Magnetic moments of VCr2O3F3 (Pmn21)

The starting structure is that of VOF (Pmn21), with the V on one of its sites replaced by Cr.

VASP relaxed the atoms and the lattice in PBE+U, with PBE PAW potentials (O, F, V_pv, Cr_pv), a 520 eV cutoff, Gaussian smearing of 0.05 eV, U = 3.25 eV on V d, U = 3.7 eV on Cr d and 3×5×5 k-points along the computed cell's own vectors. r2SCAN was run once at that geometry, with no U, from the same starting spins. Its potential for Cr has the 3p shell in the core. The spins are collinear and spin–orbit coupling is left out, so no moment has an orbital part. An atom's moment is the part within a sphere round it, so the atoms' moments needn't add up to the cell's. In a test, such moments on V to Ni lay typically 0.2 to 0.4 μB from measured ordered moments. In a test, a search of spin orders like the one below ended with antiparallel spins for three in four known antiferromagnets, and with parallel ones for seven in eight ferromagnets.

Computing times, on virtual CPUs of a shared server
Method | k-points | Work | Runs | Total CPU time
PBE+U (VASP) | 3×5×5 | 1 cell of 18 atoms, relaxed | 5 | 2 h
r2SCAN (VASP) | 3×5×5 | 1 cell of 18 atoms, fixed geometry | 1 | 50 min
A total includes any relaxation, mostly from another method's geometry, and further runs for band edges, spin states, other properties or references, whose cells and meshes can differ.

The PBE+U formation energy is against the pure elements, each relaxed by the same method but with no U on V or Cr. It includes the fitted corrections of Wang et al. (2021) that the Materials Project uses: −0.687 eV for each O, −0.462 eV for each F, −1.700 eV for each V and −1.999 eV for each Cr. In a test on known compounds, such values lay typically 0.05 eV per atom from measured enthalpies, and over 0.18 in one case of ten. It doesn't show whether the crystal is stable against other compounds.

The crystal is orthorhombic (Pmn21). Its 18-atom cell in fractional coordinates:
a, b, c = 9.282, 4.69, 4.69 Å; α, β, γ = 90°, 90°, 90°
O 0.1678 0.5567 0.1884
O 0.8322 0.5567 0.1884
O 0 0.0737 0.3126
O 0.6678 0.4433 0.6884
O 0.3322 0.4433 0.6884
O 0.5 0.9263 0.8126
F 0.5 0.5288 0.1888
F 0.6698 0.0468 0.3016
F 0.3302 0.0468 0.3016
F 0 0.4712 0.6888
F 0.8302 0.9532 0.8016
F 0.1698 0.9532 0.8016
V 0 0.7672 0.0518
V 0.5 0.2328 0.5518
Cr 0.6675 0.7256 0.9834
Cr 0.3325 0.7256 0.9834
Cr 0.8325 0.2744 0.4834
Cr 0.1675 0.2744 0.4834

Spin moments in μB, in the same order of atoms:
PBE+U: −0.03 −0.03 −0.07 −0.03 −0.03 −0.07 −0.01 0.00 0.00 −0.01 0.00 0.00 1.92 1.92 2.98 2.98 2.98 2.98
r2SCAN: −0.01 −0.01 −0.08 −0.01 −0.01 −0.08 0.00 0.01 0.01 0.00 0.01 0.01 1.86 1.86 2.96 2.96 2.96 2.96

Property | Method and value
Net spin moment of the 18-atom cell | PBE+U gives 16.00 μB, r2SCAN gives 16.00 μB
Formation energy | PBE+U gives −2.666 eV/atom
Volume | PBE+U gives 11.34 Å³ per atom

In PBE+U the state given has parallel spins, and a gap at the computed k-points. Its spins started with sizes of 3 μB on V and 4 μB on Cr. The crystal was first relaxed from a start with parallel spins, and two other patterns of signs were then tried at that geometry. The first state is the one given. The nearest other had antiparallel spins that don't cancel, with a net moment of 8.00 μB for this cell, and lay 221 meV per atom of Cr or V above it. An order that wasn't tried may lie lower. The relaxation kept the symmetry of the atoms and their starting spins. Any distortions of under 0.02 Å were then averaged out.